Tetragonal Ta3Sc2Zn from first principles

Ta3Sc2Zn was modelled from Zr3Ti2Zn (P4/mmm) by replacing Ti by Sc, then replacing Zr by Ta.

Method
r2SCAN: meta-GGA DFT, gave the structure
HSE06: hybrid DFT, relaxed for itself
PBEsol: plane-wave DFT, relaxed for itself
PET-OMat-S: machine-learned potential, relaxed for itself

Computing times, on virtual CPUs of a shared AMD EPYC server
Method | k-points | One run
r2SCAN | 12×12×3 | 32 s on 1 CPU
PBEsol | 12×12×3 | 26 s on 1 CPU
r2SCAN+SOC | 12×12×3 | 82 s on 1 CPU
HSE06 | 10×10×3 | 35 s on 4 CPUs
PET-OMat-S | n/a | under 1 s on 1 CPU
One run is the wall time to compute the 6-atom cell from scratch, at fixed geometry with those k-points, plus any analysis of its bands, orbitals and charges, which differs between methods.

HSE06 tends to make a metal's bands too wide and its moments too large, so a GGA is often nearer to measurement. The density of states is a broadened average over interpolated bands, and can be 20% or more from the value at the Fermi level itself.

Structure
The crystal is tetragonal, P4/mmm (No. 123), with a = 2.864 Å, c = 13.681 Å. Its sites are Sc 2h (1/2, 1/2, 0.1797); Zn 1d (1/2, 1/2, 1/2); Ta 1a (0, 0, 0), 2g (0, 0, 0.3577).

Properties
Property | r2SCAN | HSE06 | PBEsol | PET-OMat-S
Formation energy (eV/atom) | 0.145 | 0.158 | 0.154 | 0.154
Volume per atom (Å³) | 18.70 | 18.93 | 18.18 | 18.98
Bulk modulus (GPa) | n/a | 124 | 131 | 113
Density of states at E_F (states/eV per atom) | 0.89 | 0.75 | 0.98 | n/a
Highest phonon at Γ (cm⁻¹) | 211 | n/a | 211 | 194

It has no band gap in r2SCAN, and the states at the Fermi level are mainly Ta d and Sc d. It has none in HSE06 either.

Stability
At 0 K, r2SCAN finds no imaginary vibration at the zone centre, though HSE06 finds it unstable, with imaginary vibration at the zone centre (down to 60i cm⁻¹). In r2SCAN it is unstable against its elements.